Computed properties of WRe3S4Te4 (P3m1)

WRe3S4Te4 was built from WMo3S4Te4 (P3m1; itself made from MoTe2 by substitution) by replacing Mo by Re.

How was it computed?
We optimised the atoms and lattice with plane-wave rVV10 in the DFT code, keeping the symmetry.

Computing times, on virtual CPUs of a shared Intel Xeon (Granite Rapids) server
Method | k-points | One run
rVV10 | 12×12×1 | 2 min on 1 CPU
One run is the wall time to compute the 12-atom cell from scratch, at fixed geometry with those k-points, plus any analysis of its bands, orbitals and charges, which differs between methods.

A machine-learned potential finds that this structure, once disturbed, distorts and gains at least 51 meV per atom. The density of states is a broadened average over interpolated bands, and can be 20% or more from the value at the Fermi level itself. The formation energy's elemental references include the S8 molecule. The geometry comes from the rVV10 functional, which tends to make lattice constants too large, by up to about 3%.

Where are the atoms?
Trigonal, P3m1 (No. 156), with a = 3.362 Å, c = 26.856 Å
S 1a (0, 0, 0.6962), 1b (1/3, 2/3, 0.9176), 1b (1/3, 2/3, 0.8090), 1a (0, 0, 0.5819)
Re 1a (0, 0, 0.8631), 1a (0, 0, 0.3878), 1b (1/3, 2/3, 0.1101)
Te 1a (0, 0, 0.1827), 1b (1/3, 2/3, 0.4601), 1b (1/3, 2/3, 0.3149), 1a (0, 0, 0.0376)
W 1b (1/3, 2/3, 0.6391)

What does the calculation predict?
Formation energy (eV/atom): rVV10 gives −0.113
Volume per atom (Å³): rVV10 gives 21.90
Density of states within 0.4 eV of E_F (states/eV per atom): rVV10 gives 0.59

It has no band gap in rVV10, and the states at the Fermi level are mainly Re d.